Crystal record: Mn2CuC (R-3m)

Mn2CuC was derived from Mn2ZnC (R-3m) by replacing Zn by Cu.

We optimised the atoms and lattice with plane-wave r2SCAN in VASP, keeping the symmetry. We then ran optB86b-vdW (VASP) on the result. For comparison we relaxed it with PBEsol (GPAW) and the machine-learned potential PET-OMat-S.

Computing times, on virtual CPUs of a shared Intel Xeon server
Method | k-points | One run
r2SCAN (VASP) | 14×14×14 | not given
PBEsol (GPAW) | 14×14×14 | 5.6 min on 8 CPUs
optB86b-vdW (VASP) | 14×14×14 | not given
mBEEF (VASP) | 14×14×14 | not given
RPA@PBEsol (VASP) | n/a | not given
PET-OMat-S | n/a | under 1 s on 1 CPU
PBEsol+DMFT (w2dynamics) | 16×16×16 | not given
One run is the wall time to compute the 4-atom cell from scratch, at fixed geometry with those k-points, plus any analysis of its bands, orbitals and charges, which differs between methods. The RPA's time for a cell covers about twenty starts of its program, on the primitive cell and several k-meshes, which count as one run. DMFT's k-points and times are for primitive cells, which can have fewer atoms, and one run covers its bands and all the iterations of its loop.

r2SCAN tends to overstate a metal's moments. The formation energy's elemental references include diamond-cubic C and antiferromagnetic fcc Mn. The Fermi velocity is from interpolated bands, which at times puts it 10 to 20% too low. The density of states is a broadened average over interpolated bands, and can be 20% or more from the value at the Fermi level itself. The spins were started parallel, and another order may lie lower.

Property | r2SCAN | PBEsol | PET-OMat-S | optB86b-vdW
Formation energy (eV/atom) | −0.001 | 0.102 | 0.023 | n/a
Spin moment per atom (μB) | 1.38 | 1.07 | n/a | 1.20
Volume per atom (Å³) | 11.02 | 10.46 | 10.80 | n/a
Bulk modulus (GPa) | n/a | n/a | 139 | n/a
Density of states at E_F (states/eV per atom) | 0.36 | 0.71 | n/a | 0.58
Mean Fermi velocity (10⁵ m/s) | 3.6 | 3.0 | n/a | 2.8

It has no band gap in r2SCAN, and the states at the Fermi level are mainly Mn d. Dynamical mean-field theory (PBEsol+DMFT in w2dynamics; U = 6 eV and J = 0.76 eV on Mn d) describes the paramagnet at 600 K. Such results depend on U and J. The paramagnet is a bad metal, in which d electrons of Mn scatter too strongly to form quasiparticles, so it has no mass enhancement. It has unscreened d moments of up to 2.2 μB.

At 0 K, PET-OMat-S finds no imaginary vibration in a supercell of 16 atoms. The RPA's numerical error is about 5 meV per atom in a crystal with a clear gap and 15 in one without (40 in a magnetic metal), or at times three times that, so it doesn't resolve smaller differences. Its formation energies count from magnetic elements whose own energies can be 0.1 to 0.2 eV per atom off. In RPA@PBEsol (VASP), at the r2SCAN geometry and so with some strain energy, this crystal's formation energy from the elements is 0.073 eV/atom.

The crystal is trigonal (R-3m). Its primitive cell in extended XYZ format, in Å:
4
Lattice="1.4216 2.4623 0 -1.4216 2.4623 0 0 -1.6415 6.2975" pbc="T T T"
C 0 1.642 3.149
Mn 0 0 4.259
Mn 0 3.283 2.038
Cu 0 0 0